Relaxed structures: NpAu2Si2

One point defect at a time was put into NpAu2Si2: Si vacancy; Au-on-Si antisite; Si-on-Au antisite. The perfect cell has 25 atoms. In each cell the atoms and the lattice relaxed.

NpAu2Si2 (I4/mmm), spin-polarized, relaxed in r2SCAN (our DFT code):
{"group": "I4/mmm", "cell": {"a": 4.256, "c": 10.287}, "sites": [["Au", "4d", 0, 0.5, 0.25], ["Np", "2a", 0, 0, 0], ["Si", "4e", 0, 0, 0.3882]]}

A neutral Si vacancy in NpAu2Si2 (I4/mmm), 25-atom cell, spin-polarized, relaxed in PBEsol (VASP):
{"group": "I4", "cell": {"a": 9.307, "c": 10.027}, "sites": [["Au", "4b", 0, 0.5, 0.0473], ["Au", "8c", 0.0924, 0.1929, 0.0613], ["Au", "8c", 0.0935, 0.1902, 0.5318], ["Np", "2a", 0, 0, 0.7968], ["Np", "8c", 0.1038, 0.6917, 0.2982], ["Si", "2a", 0, 0, 0.2579], ["Si", "8c", 0.1006, 0.706, 0.6828], ["Si", "8c", 0.1042, 0.7049, 0.9109]]}

A neutral Au-on-Si antisite in NpAu2Si2 (I4/mmm), 25-atom cell, spin-polarized, relaxed in PBEsol (VASP):
{"group": "I4", "cell": {"a": 9.291, "c": 10.489}, "sites": [["Au", "2a", 0, 0, 0.3933], ["Au", "4b", 0, 0.5, 0.0469], ["Au", "8c", 0.098, 0.204, 0.0447], ["Au", "8c", 0.1017, 0.203, 0.5629], ["Np", "2a", 0, 0, 0.8005], ["Np", "8c", 0.0993, 0.6977, 0.2999], ["Si", "2a", 0, 0, 0.1738], ["Si", "8c", 0.1011, 0.6963, 0.6923], ["Si", "8c", 0.1068, 0.6975, 0.9098]]}

A neutral Si-on-Au antisite in NpAu2Si2 (I4/mmm), 25-atom cell, spin-polarized, relaxed in PBEsol (VASP):
{"group": "I-4", "cell": {"a": 9.182, "c": 10.483}, "sites": [["Au", "2b", 0, 0, 0.5], ["Au", "8g", 0.0977, 0.6976, 0.5003], ["Au", "8g", 0.0979, 0.7086, 0.0051], ["Np", "2d", 0, 0.5, 0.75], ["Np", "8g", 0.0979, 0.1943, 0.2482], ["Si", "2a", 0, 0, 0], ["Si", "4f", 0, 0.5, 0.1415], ["Si", "8g", 0.0985, 0.203, 0.8555], ["Si", "8g", 0.1025, 0.2026, 0.6379]]}
